Relaxed structures: KMg4Sb3

In KMg4Sb3, every Sb atom was replaced by P, As or Bi. Each began in the structure of KMg4Sb3, and the atoms and the lattice relaxed within its symmetry.

KMg4Sb3 (P4/mmm), relaxed in PBEsol (VASP):
{"group": "P4/mmm", "cell": {"a": 4.672, "c": 10.984}, "sites": [["K", "1a", 0, 0, 0], ["Mg", "4i", 0, 0.5, 0.3336], ["Sb", "1b", 0, 0, 0.5], ["Sb", "2h", 0.5, 0.5, 0.1895]]}

KMg4Sb3 (P4/mmm), relaxed in LDA (GPAW):
{"group": "P4/mmm", "cell": {"a": 4.599, "c": 10.738}, "sites": [["K", "1a", 0, 0, 0], ["Mg", "4i", 0, 0.5, 0.332], ["Sb", "1b", 0, 0, 0.5], ["Sb", "2h", 0.5, 0.5, 0.1862]]}

KMg4Sb3 (P4/mmm), relaxed in AM05 (SIESTA):
{"group": "P4/mmm", "cell": {"a": 4.69, "c": 11.115}, "sites": [["K", "1a", 0, 0, 0], ["Mg", "4i", 0, 0.5, 0.3344], ["Sb", "1b", 0, 0, 0.5], ["Sb", "2h", 0.5, 0.5, 0.1901]]}

KMg4P3 (P4/mmm), relaxed in LDA (GPAW):
{"group": "P4/mmm", "cell": {"a": 4.265, "c": 9.782}, "sites": [["K", "1a", 0, 0, 0], ["Mg", "4i", 0, 0.5, 0.3353], ["P", "1b", 0, 0, 0.5], ["P", "2h", 0.5, 0.5, 0.2034]]}

KMg4P3 (P4/mmm), relaxed in r2SCAN (VASP):
{"group": "P4/mmm", "cell": {"a": 4.33, "c": 10.098}, "sites": [["K", "1a", 0, 0, 0], ["Mg", "4i", 0, 0.5, 0.3388], ["P", "1b", 0, 0, 0.5], ["P", "2h", 0.5, 0.5, 0.2134]]}

KMg4P3 (P4/mmm), relaxed in AM05 (SIESTA):
{"group": "P4/mmm", "cell": {"a": 4.354, "c": 10.127}, "sites": [["K", "1a", 0, 0, 0], ["Mg", "4i", 0, 0.5, 0.3384], ["P", "1b", 0, 0, 0.5], ["P", "2h", 0.5, 0.5, 0.2085]]}

KMg4As3 (P4/mmm), relaxed in PBEsol (VASP):
{"group": "P4/mmm", "cell": {"a": 4.424, "c": 10.258}, "sites": [["As", "1b", 0, 0, 0.5], ["As", "2h", 0.5, 0.5, 0.2001], ["K", "1a", 0, 0, 0], ["Mg", "4i", 0, 0.5, 0.3357]]}

KMg4As3 (P4/mmm), relaxed in LDA (GPAW):
{"group": "P4/mmm", "cell": {"a": 4.363, "c": 10.03}, "sites": [["As", "1b", 0, 0, 0.5], ["As", "2h", 0.5, 0.5, 0.1959], ["K", "1a", 0, 0, 0], ["Mg", "4i", 0, 0.5, 0.3338]]}

KMg4As3 (P4/mmm), relaxed in AM05 (SIESTA):
{"group": "P4/mmm", "cell": {"a": 4.453, "c": 10.381}, "sites": [["As", "1b", 0, 0, 0.5], ["As", "2h", 0.5, 0.5, 0.2007], ["K", "1a", 0, 0, 0], ["Mg", "4i", 0, 0.5, 0.3366]]}

KMg4Bi3 (P4/mmm), relaxed in LDA (GPAW):
{"group": "P4/mmm", "cell": {"a": 4.685, "c": 10.935}, "sites": [["Bi", "1b", 0, 0, 0.5], ["Bi", "2h", 0.5, 0.5, 0.1796], ["K", "1a", 0, 0, 0], ["Mg", "4i", 0, 0.5, 0.3304]]}

KMg4Bi3 (P4/mmm), relaxed in AM05 (SIESTA):
{"group": "P4/mmm", "cell": {"a": 4.773, "c": 11.316}, "sites": [["Bi", "1b", 0, 0, 0.5], ["Bi", "2h", 0.5, 0.5, 0.1821], ["K", "1a", 0, 0, 0], ["Mg", "4i", 0, 0.5, 0.3321]]}

KMg4As3 (P4/mmm), held on the lattice of KMg4Sb3, relaxed in PBEsol (VASP):
{"group": "P4/mmm", "cell": {"a": 4.672, "c": 10.983}, "sites": [["As", "1b", 0, 0, 0.5], ["As", "2h", 0.5, 0.5, 0.2292], ["K", "1a", 0, 0, 0], ["Mg", "4i", 0, 0.5, 0.3469]]}

KMg4As3 (P4/mmm), held on the lattice of KMg4Sb3, relaxed in LDA (GPAW):
{"group": "P4/mmm", "cell": {"a": 4.598, "c": 10.739}, "sites": [["As", "1b", 0, 0, 0.5], ["As", "2h", 0.5, 0.5, 0.2245], ["K", "1a", 0, 0, 0], ["Mg", "4i", 0, 0.5, 0.3446]]}

KMg4As3 (P4/mmm), held on the lattice of KMg4Sb3, relaxed in r2SCAN (VASP):
{"group": "P4/mmm", "cell": {"a": 4.696, "c": 11.137}, "sites": [["As", "1b", 0, 0, 0.5], ["As", "2h", 0.5, 0.5, 0.2358], ["K", "1a", 0, 0, 0], ["Mg", "4i", 0, 0.5, 0.3487]]}

KMg4As3 (P4/mmm), held on the lattice of KMg4Sb3, relaxed in AM05 (SIESTA):
{"group": "P4/mmm", "cell": {"a": 4.69, "c": 11.115}, "sites": [["As", "1b", 0, 0, 0.5], ["As", "2h", 0.5, 0.5, 0.228], ["K", "1a", 0, 0, 0], ["Mg", "4i", 0, 0.5, 0.3475]]}
